Ta2NbW5C2N6 (I4mm)

Ta2NbW5C2N6 was derived from TaNb3CN3 (P4mm; itself made from NbN by substitution) by replacing 83.3% of the Nb by W in an ordered pattern.

We optimised the atoms and lattice with plane-wave LDA in VASP, keeping the symmetry. For comparison we relaxed it with the machine-learned potential PET-OMAD-S.

Computing times, on virtual CPUs of a shared server
Method | k-points | One run
LDA (VASP) | 8×8×8 | 3.7 min on 4 CPUs
revTPSS (VASP) | 8×8×8 | 5.9 min on 4 CPUs
PET-OMAD-S | n/a | under 1 s on 1 CPU
One run is the wall time to compute the 16-atom cell from scratch, at fixed geometry with those k-points, plus any analysis of its bands, orbitals and charges, which differs between methods.

The density of states is a broadened average over interpolated bands, and can be 20% or more from the value at the Fermi level itself. The formation energy's elemental references include diamond-cubic C.

The crystal is tetragonal (I4mm). Its primitive cell in POSCAR format:
Ta2NbW5C2N6
1.0
-2.9765 -2.9765 0
2.9765 -2.9765 0
0 2.9765 9.1873
C N W Nb Ta
2 6 5 1 2
Direct
0.7655 0.7655 0.531
0.2603 0.2603 0.5205
0.5137 0.5137 0.0273
0.0156 0.0156 0.0312
0.8621 0.3621 0.7242
0.3621 0.8621 0.7242
0.6104 0.1104 0.2209
0.1104 0.6104 0.2209
0.8837 0.8837 0.7674
0.7425 0.2425 0.4849
0.2425 0.7425 0.4849
0.9895 0.4895 0.9791
0.4895 0.9895 0.9791
0.3825 0.3825 0.765
0.6349 0.6349 0.2699
0.1348 0.1348 0.2695

At 0 K, PET-OMAD-S finds no imaginary vibration in a supercell of 64 atoms.

Formation energy (eV/atom): LDA gives −0.604, PET-OMAD-S gives −0.478
Volume per atom (Å³): LDA gives 10.17, PET-OMAD-S gives 10.55
Bulk modulus (GPa): PET-OMAD-S gives 318
Density of states within 0.4 eV of E_F (states/eV per atom): LDA gives 0.40

It has no band gap in LDA.